Relaxed structures: Zr2Co2In

The amount of Na in Zr2Co2In was varied, by putting it in place of one Zr atom in cells of 30, 20 and 10 atoms. In each cell the atoms and the lattice relaxed.

Zr2Co2In (P4/mbm), relaxed in PBE (VASP):
{"group": "P4/mbm", "cell": {"a": 7.207, "c": 3.292}, "sites": [["Co", "4g", 0.1272, 0.6272, 0], ["In", "2a", 0, 0, 0], ["Zr", "4h", 0.167, 0.333, 0.5]]}

Na substituting for Zr in Zr2Co2In (P4/mbm), 8.33% Na, relaxed in PBE (VASP):
{"group": "Amm2", "cell": {"a": 9.976, "b": 10.098, "c": 10.236}, "sites": [["Co", "2b", 0.5, 0, 0.373], ["Co", "2b", 0.5, 0, 0.6276], ["Co", "4c", 0.1615, 0, 0.6297], ["Co", "4c", 0.1702, 0, 0.3842], ["Co", "4e", 0.5, 0.1253, 0.0016], ["Co", "8f", 0.1784, 0.1271, 0.9947], ["In", "4e", 0.5, 0.2499, 0.2502], ["In", "8f", 0.1655, 0.2477, 0.2487], ["Na", "2a", 0, 0, 0.1683], ["Zr", "2a", 0, 0, 0.8327], ["Zr", "4c", 0.3334, 0, 0.8307], ["Zr", "4c", 0.3346, 0, 0.1682], ["Zr", "4d", 0, 0.1705, 0.4977], ["Zr", "8f", 0.334, 0.1678, 0.5]]}

Na substituting for Zr in Zr2Co2In (P4/mbm), 12.5% Na, relaxed in PBE (VASP):
{"group": "Amm2", "cell": {"a": 6.772, "b": 9.978, "c": 10.198}, "sites": [["Co", "4c", 0.2309, 0, 0.6303], ["Co", "4c", 0.2519, 0, 0.3834], ["Co", "8f", 0.2721, 0.1267, 0.9948], ["In", "8f", 0.2474, 0.2472, 0.2493], ["Na", "2a", 0, 0, 0.1661], ["Zr", "2a", 0, 0, 0.836], ["Zr", "2b", 0.5, 0, 0.1709], ["Zr", "2b", 0.5, 0, 0.8258], ["Zr", "4d", 0, 0.1717, 0.4983], ["Zr", "4e", 0.5, 0.1658, 0.5005]]}

Na substituting for Zr in Zr2Co2In (P4/mbm), 25% Na, spin-polarized, relaxed in PBE (VASP):
10
Lattice="0 0 3.4449 7.124 0.1897 0 0.1897 7.124 0" pbc="T T T"
In 7.083 0.217 0
Co 2.638 0.851 0
Co 6.467 3 0
In 3.684 3.616 0
Co 1.044 4.511 0
Co 4.508 6.295 0
Na 4.849 1.382 1.722
Zr 1.296 2.355 1.722
Zr 6.012 4.953 1.722
Zr 2.453 5.921 1.722
